Computed properties of SbNbP2I2 (P-6m2)

SbNbP2I2 was built from SbNbP2Br2 (P-6m2; itself made from MoSe2 by substitution) by replacing Br by I.

How was it computed?
PBE+D3(BJ): plane-wave DFT (VASP), gave the structure
r2SCAN+rVV10: meta-GGA DFT (VASP), at the PBE+D3(BJ) geometry

Computing times, on virtual CPUs of a shared server
Method | k-points | One run
PBE+D3(BJ) (VASP) | 12×12×3 | 2.1 min on 1 CPU
r2SCAN+rVV10 (VASP) | 12×12×3 | 3.7 min on 2 CPUs
One run is the wall time to compute the 6-atom cell from scratch, at fixed geometry with those k-points, plus any analysis of its bands, orbitals and charges, which differs between methods.

A machine-learned potential finds that this structure, once disturbed, distorts and gains at least 237 meV per atom. The density of states is a broadened average over interpolated bands, and can be 20% or more from the value at the Fermi level itself. The formation energy's elemental references include the I2 molecule and orthorhombic P.

Where are the atoms?
data_SbNbP2I2
_symmetry_space_group_name_H-M 'P-6m2'
_symmetry_Int_Tables_number 187
_cell_length_a 3.586
_cell_length_b 3.586
_cell_length_c 12.61
_cell_angle_alpha 90
_cell_angle_beta 90
_cell_angle_gamma 120
loop_
_atom_site_label
_atom_site_fract_x
_atom_site_fract_y
_atom_site_fract_z
P1 0.6667 0.3333 0.1339
I1 0.3333 0.6667 0.347
Nb1 0.6667 0.3333 0.5
Sb1 0.3333 0.6667 0

What does the calculation predict?
Method | Formation energy (eV/atom) | Volume per atom (Å³) | Density of states at E_F (states/eV per atom)
PBE+D3(BJ) | 0.119 | 23.40 | 0.67
r2SCAN+rVV10 | n/a | n/a | 0.60

It has no band gap in PBE+D3(BJ), and the states at the Fermi level are mainly Nb d and P p. Local-orbital LDA in the program SIESTA disagrees on the formation energy, giving −0.052 eV/atom.

What is known of its stability?
In PBE+D3(BJ) it is unstable against its elements.